Crystal record: Sb3AlN3As (P3m1)

This crystal was built from In3AlN3As (P3m1; itself made from InN by substitution) by replacing In by Sb.

Method
We optimised the atoms and lattice with plane-wave PBEsol in VASP, keeping the symmetry.

Computing times, on virtual CPUs of a shared server
Method | k-points | One run
PBEsol (VASP) | 12×12×3 | 3.5 min on 1 CPU
r2SCAN (VASP) | 12×12×3 | 13 min on 2 CPUs
One run is the wall time to compute the 8-atom cell from scratch, at fixed geometry with those k-points, plus any analysis of its bands, orbitals and charges, which differs between methods.

The cell's proportions changed by 45% as it relaxed. A machine-learned potential finds that this structure, once disturbed, distorts and gains at least 100 meV per atom. The density of states is a broadened average over interpolated bands, and can be 20% or more from the value at the Fermi level itself.

Properties
Formation energy (eV/atom): PBEsol gives 0.087
Volume per atom (Å³): PBEsol gives 17.67
Density of states at E_F (states/eV per atom): PBEsol gives 0.29

It has no band gap in PBEsol, and the states at the Fermi level are mainly N p, Sb p and As p. With 16×16×4 k-points in place of 12×12×3, PBEsol gives a density of states at E_F of 0.25 states/eV per atom. The machine-learned potential SevenNet-l3i5 has no result, as it relaxes the crystal to another structure.

Stability
In PBEsol it is unstable against its elements.

Structure
{"space_group": "P3m1 (No. 156)", "abc_angstrom": [3.185, 3.185, 16.093], "angles": [90, 90, 120], "sites": [["N", "1b", 0.3333, 0.6667, 0.3749], ["N", "1a", 0, 0, 0.2302], ["N", "1b", 0.3333, 0.6667, 0.9568], ["Al", "1b", 0.3333, 0.6667, 0.2476], ["As", "1a", 0, 0, 0.6584], ["Sb", "1a", 0, 0, 0.0323], ["Sb", "1b", 0.3333, 0.6667, 0.8161], ["Sb", "1a", 0, 0, 0.4436]]}